Tetragonal LaRhGa from first principles

The starting structure is a calculated one from the Alexandria database (agm002066525).

Structure relaxed by r2SCAN in our DFT code. Also run on that structure: the hybrid HSE06 (our DFT code). Relaxed separately: PBEsol (our DFT code) and r2SCAN+D3(BJ)+SOC (our DFT code).

Computing times, on virtual CPUs of a shared AMD EPYC server
Method | k-points | One run
r2SCAN (our DFT code) | 9×9×5 | 40 s on 1 CPU
r2SCAN (VASP) | 9×9×5 | not given
PBEsol (our DFT code) | 9×9×5 | 28 s on 1 CPU
mBEEF (VASP) | 9×9×5 | not given
r2SCAN+D3(BJ)+SOC (our DFT code) | 9×9×5 | 69 s on 1 CPU
HSE06 (our DFT code) | 9×9×5 | 2 min on 8 CPUs
HSE12s (our DFT code) | 9×9×5 | 1.9 min on 8 CPUs
PBEsol+DMFT (w2dynamics) | 8×8×6 | not given
One run is the wall time to compute the 6-atom cell from scratch, at fixed geometry with those k-points, plus any analysis of its bands, orbitals and charges, which differs between methods. DMFT's k-points and times are for primitive cells, which can have fewer atoms, and one run covers its bands and all the iterations of its loop.

HSE06 tends to make a metal's bands too wide and its moments too large, so a GGA is often nearer to measurement. The density of states is a broadened average over interpolated bands, and can be 20% or more from the value at the Fermi level itself.

The crystal is tetragonal (P4/nmm). Its primitive cell in JSON:
{"lattice_angstrom": [[4.3344, 0.0, 0.0], [0.0, 4.3344, 0.0], [0.0, 0.0, 7.1871]], "species": ["Ga", "Ga", "Rh", "Rh", "La", "La"], "fractional": [[0.5, 0.0, 0.8146], [0.0, 0.5, 0.1854], [0.0, 0.0, 0.0], [0.5, 0.5, 0.0], [0.5, 0.0, 0.3079], [0.0, 0.5, 0.6921]]}

Property | Method and value
Formation energy (eV/atom) | r2SCAN gives −0.843, PBEsol gives −0.766, r2SCAN+D3(BJ)+SOC gives −0.831
Volume per atom (Å³) | r2SCAN gives 22.50, PBEsol gives 21.67, r2SCAN+D3(BJ)+SOC gives 22.00
Bulk modulus (GPa) | PBEsol gives 72
Density of states at E_F (states/eV per atom) | r2SCAN gives 0.75, HSE06 gives 0.62, PBEsol gives 0.75, r2SCAN+D3(BJ)+SOC gives 0.73
Shear modulus (GPa) | PBEsol gives 32
Debye temperature from elasticity (K) | PBEsol gives 240

It has no band gap in r2SCAN. It has none in HSE06 or HSE12s either. The machine-learned potential PET-MAD-S 1.6 disagrees on the bulk modulus, giving 50 GPa. Dynamical mean-field theory (PBEsol+DMFT in w2dynamics; U = 4.5 eV and J = 0.67 eV on Rh d; no 4f states) describes the paramagnet at 600 K. Such results depend on U and J. The paramagnet is a Fermi liquid. It has a mass enhancement of 1.0 and no large unscreened d moment.

At 0 K, PBEsol finds no imaginary vibration at the zone centre.